NaRbAu2 (P4/mmm)

This crystal was derived from CsRbAu2 (P4/mmm) by replacing Cs by Na.

r2SCAN: meta-GGA DFT (VASP), gave the structure
PBEsol: plane-wave DFT (VASP), relaxed for itself
PET-OMAD-S: machine-learned potential, relaxed for itself

Computing times, on virtual CPUs of a shared Intel Xeon server
Method | k-points | One run
r2SCAN (VASP) | 10×10×5 | not given
r2SCAN (GPAW) | 10×10×5 | 2.9 min on 4 CPUs
PBEsol (VASP) | 10×10×5 | not given
OFR2 (VASP) | 10×10×5 | not given
r2SCAN+D3(BJ) (VASP) | 10×10×5 | not given
HSE06 (VASP) | 10×10×6 | not given
PET-OMAD-S | n/a | under 1 s on 1 CPU
One run is the wall time to compute the 4-atom cell from scratch, at fixed geometry with those k-points, plus any analysis of its bands, orbitals and charges, which differs between methods. HSE06 (VASP) takes its exact exchange from every second k-point along each axis.

A machine-learned potential finds that this structure, once disturbed, distorts and gains at least 7 meV per atom. The density of states is a broadened average over interpolated bands, and can be 20% or more from the value at the Fermi level itself.

data_NaRbAu2
_symmetry_space_group_name_H-M 'P4/mmm'
_symmetry_Int_Tables_number 123
_cell_length_a 3.763
_cell_length_b 3.763
_cell_length_c 7.684
_cell_angle_alpha 90
_cell_angle_beta 90
_cell_angle_gamma 90
loop_
_atom_site_label
_atom_site_fract_x
_atom_site_fract_y
_atom_site_fract_z
Rb1 0 0 0.5
Na1 0 0 0
Au1 0.5 0.5 0.1919

At 0 K, PBEsol finds no imaginary vibration at the zone centre, though PET-OMAD-S finds it unstable, with imaginary vibration in a supercell of 16 atoms (down to 32i cm⁻¹).

Formation energy (eV/atom): r2SCAN gives −0.282, PBEsol gives −0.109, PET-OMAD-S gives −0.093
Volume per atom (Å³): r2SCAN gives 27.19, PBEsol gives 26.18, PET-OMAD-S gives 26.70
Bulk modulus (GPa): PBEsol gives 23, PET-OMAD-S gives 22
Density of states at E_F (states/eV per atom): r2SCAN gives 0.10, PBEsol gives 0.13
Shear modulus (GPa): PBEsol gives 10, PET-OMAD-S gives 9
Highest phonon at Γ (cm⁻¹): PBEsol gives 169, PET-OMAD-S gives 169

It has no band gap in r2SCAN, and the states at the Fermi level are mainly Au s and Au p. It has none in HSE06 either. LDA in the program GPAW disagrees on the volume per atom, giving 24.26 Å³.